Crystal record: HfNbTi2O8 (Cmm2)

This crystal was derived from HfWTi2O8 (Cmm2; itself made from TiO2 by substitution) by replacing W by Nb.

PBEsol: plane-wave DFT (VASP), gave the structure
PET-OMat-S: machine-learned potential, relaxed for itself
MS2: meta-GGA DFT (VASP), at the PBEsol geometry
PBE: plane-wave DFT (our DFT code), relaxed for itself

Computing times, on virtual CPUs of a shared Intel Xeon (Granite Rapids) server
Method | k-points | One run
PBEsol (VASP) | 7×7×5 | not given
PBE (our DFT code) | 7×7×5 | 78 s on 2 CPUs
MS2 (VASP) | 7×7×5 | not given
HSE06 (our DFT code) | 4×4×3 | 4.2 min on 4 CPUs
PET-OMat-S | n/a | under 1 s on 1 CPU
One run is the wall time to compute the 12-atom cell from scratch, at fixed geometry with those k-points, plus any analysis of its bands, orbitals and charges, which differs between methods.

The density of states is a broadened average over interpolated bands, and can be 20% or more from the value at the Fermi level itself. The orbitals' densities at the program's own Fermi level add up to more than the PBEsol density of states. Two such values in three are over 10% too low, and some by half. PBEsol often misses the gap of magnetic compounds like this one. The spins were started parallel, and another order may lie lower.

The crystal is orthorhombic, Cmm2 (No. 35), with a = 6.619 Å, b = 6.691 Å, c = 6.079 Å. Its sites are O 4d (0.302, 0, 0.240), 4e (0, 0.198, 0.001), 4d (0.300, 0, 0.762), 4e (0, 0.191, 0.501); Ti 2b (0, 1/2, 0.995), 2a (0, 0, 0.753); Hf 2b (0, 1/2, 0.504); Nb 2a (0, 0, 0.241).

Formation energy (eV/atom): PBEsol gives −3.134, PBE gives −2.987
Spin moment per atom (μB): PBEsol gives 0.07, MS2 gives 0.08, PBE gives 0.08
Volume per atom (Å³): PBEsol gives 11.22, PET-OMat-S gives 11.62, PBE gives 11.59
Bulk modulus (GPa): PET-OMat-S gives 203
Density of states within 0.4 eV of E_F (states/eV per atom): PBEsol gives 0.35, MS2 gives 0.29, PBE gives 0.34

It has no band gap in PBEsol, and the states at the Fermi level are mainly Ti d and Nb d.

At 0 K, PET-OMat-S finds no imaginary vibration in a supercell of 48 atoms.